SrAgGe3 (I4mm)

SrAgGe3 was derived from SrPdGe3 (I4mm) by replacing Pd by Ag.

Method
PBEsol: plane-wave DFT, gave the structure
HSE06: hybrid DFT, relaxed for itself
PET-OMAD-S: machine-learned potential, relaxed for itself
r2SCAN: meta-GGA DFT, relaxed for itself

Computing times, on virtual CPUs of a shared AMD EPYC server
Method | k-points | One run
PBEsol | 9×9×9 | 38 s on 1 CPU
r2SCAN | 9×9×9 | 42 s on 1 CPU
HSE06 | 7×7×7 | 92 s on 4 CPUs
PET-OMAD-S | n/a | under 1 s on 1 CPU
One run is the wall time to compute the 5-atom cell from scratch, at fixed geometry with those k-points, plus any analysis of its bands, orbitals and charges, which differs between methods.

PBEsol: This metal's shear constants change too much with the k-mesh or smearing to give. HSE06 tends to make a metal's bands too wide and its moments too large, so a GGA is often nearer to measurement. The density of states is a broadened average over interpolated bands, and can be 20% or more from the value at the Fermi level itself.

Structure
The crystal is tetragonal, I4mm (No. 107), with a = 4.530 Å, c = 10.433 Å. Its sites are Ge 2a (0, 0, 0.3926), 4b (0, 1/2, 0.2605); Sr 2a (0, 0, 0.0053); Ag 2a (0, 0, 0.6359).

Properties
Property | PBEsol | HSE06 | PET-OMAD-S | r2SCAN
Formation energy (eV/atom) | −0.339 | −0.254 | −0.345 | −0.276
Volume per atom (Å³) | 21.41 | 22.06 | 21.43 | 21.96
Bulk modulus (GPa) | 67 | 62 | 63 | n/a
Density of states at E_F (states/eV per atom) | 0.26 | 0.22 | n/a | 0.24
Highest phonon at Γ (cm⁻¹) | 209 | 218 | 210 | 207

It has no band gap in PBEsol, and the states at the Fermi level are mainly Ge p. It has none in HSE06 either.

Stability
At 0 K, PBEsol finds no imaginary vibration at the zone centre.